CaTaPd4P4 (C2/m)

This crystal was derived from CaHfPd4P4 (C2/m; itself made from EuPd2As2 by substitution) by replacing Hf by Ta.

The geometry is from r2SCAN (VASP, 450 eV cutoff) under symmetry constraints. Values from PBE (VASP) follow a separate relaxation.

Computing times, on virtual CPUs of a shared server
Method | k-points | One run
r2SCAN (VASP) | 8×8×4 | not given
r2SCAN (GPAW) | 8×8×4 | 9.7 min on 8 CPUs
PBE (VASP) | 8×8×4 | not given
revTPSS (VASP) | 8×8×4 | not given
One run is the wall time to compute the 10-atom cell from scratch, at fixed geometry with those k-points, plus any analysis of its bands, orbitals and charges, which differs between methods.

A machine-learned potential finds that this structure, once disturbed, distorts and gains at least 47 meV per atom. The density of states is a broadened average over interpolated bands, and can be 20% or more from the value at the Fermi level itself. The formation energy's elemental references include orthorhombic P.

The crystal is monoclinic (C2/m). Its primitive cell in POSCAR format:
CaTaPd4P4
1.0
-1.9539 5.5883 -0.0066
1.9539 5.5883 -0.0066
0 -3.1235 -7.6216
P Ca Pd Ta
4 1 4 1
Direct
0.9234 0.9234 0.1509
0.1251 0.1251 0.3507
0.8749 0.8749 0.6493
0.0766 0.0766 0.8491
0.5 0.5 0.5
0.7119 0.7119 0.2919
0.3021 0.3021 0.1316
0.6979 0.6979 0.8684
0.2881 0.2881 0.7081
0.5 0.5 0

Formation energy (eV/atom): r2SCAN gives −0.586, PBE gives −0.538
Volume per atom (Å³): r2SCAN gives 16.65, PBE gives 16.79
Density of states at E_F (states/eV per atom): r2SCAN gives 0.22, PBE gives 0.26

It has no band gap in r2SCAN, and the states at the Fermi level are mainly Pd d and Ta d. The machine-learned potential SevenNet-0 has no result, as it relaxes the crystal to another structure.